Relaxed structures: NbC

The outermost plane of Nb on both faces of a (001) film of NbC was replaced by Ti, Hf or Ta. The film has 10 atoms in its cell. They relaxed, at the in-plane lattice that an earlier step gave it.

A (001) film of NbC, about 11 Å thick, relaxed in PBE (VASP):
10
Lattice="3.1651 0 0 0 3.1651 0 0 0 21.9524" pbc="T T F"
C 1.583 1.583 6.441
Nb 0 0 6.624
C 0 0 8.727
Nb 1.583 1.583 8.74
Nb 0 0 10.976
C 1.583 1.583 10.976
C 0 0 13.226
Nb 1.583 1.583 13.212
Nb 0 0 15.328
C 1.583 1.583 15.511

A (001) film of NbC, about 11 Å thick, with Ti for the outermost Nb, relaxed in PBE (VASP):
10
Lattice="3.1651 0 0 0 3.1651 0 0 0 22.066" pbc="T T F"
C 1.583 1.583 6.603
Ti 0 0 6.711
C 0 0 8.766
Nb 1.583 1.583 8.81
Nb 0 0 11.033
C 1.583 1.583 11.033
C 0 0 13.3
Nb 1.583 1.583 13.256
Ti 0 0 15.355
C 1.583 1.583 15.463

A (001) film of NbC, about 11 Å thick, with Hf for the outermost Nb, relaxed in PBE (VASP):
10
Lattice="3.1651 0 0 0 3.1651 0 0 0 22.066" pbc="T T F"
C 1.583 1.583 6.505
Hf 0 0 6.577
C 0 0 8.768
Nb 1.583 1.583 8.839
Nb 0 0 11.033
C 1.583 1.583 11.033
Nb 1.583 1.583 13.227
C 0 0 13.298
Hf 0 0 15.489
C 1.583 1.583 15.561

A (001) film of NbC, about 11 Å thick, with Ta for the outermost Nb, relaxed in PBE (VASP):
10
Lattice="3.1651 0 0 0 3.1651 0 0 0 22.066" pbc="T T F"
C 1.583 1.583 6.481
Ta 0 0 6.681
C 0 0 8.775
Nb 1.583 1.583 8.81
Nb 0 0 11.033
C 1.583 1.583 11.033
C 0 0 13.291
Nb 1.583 1.583 13.256
Ta 0 0 15.385
C 1.583 1.583 15.585
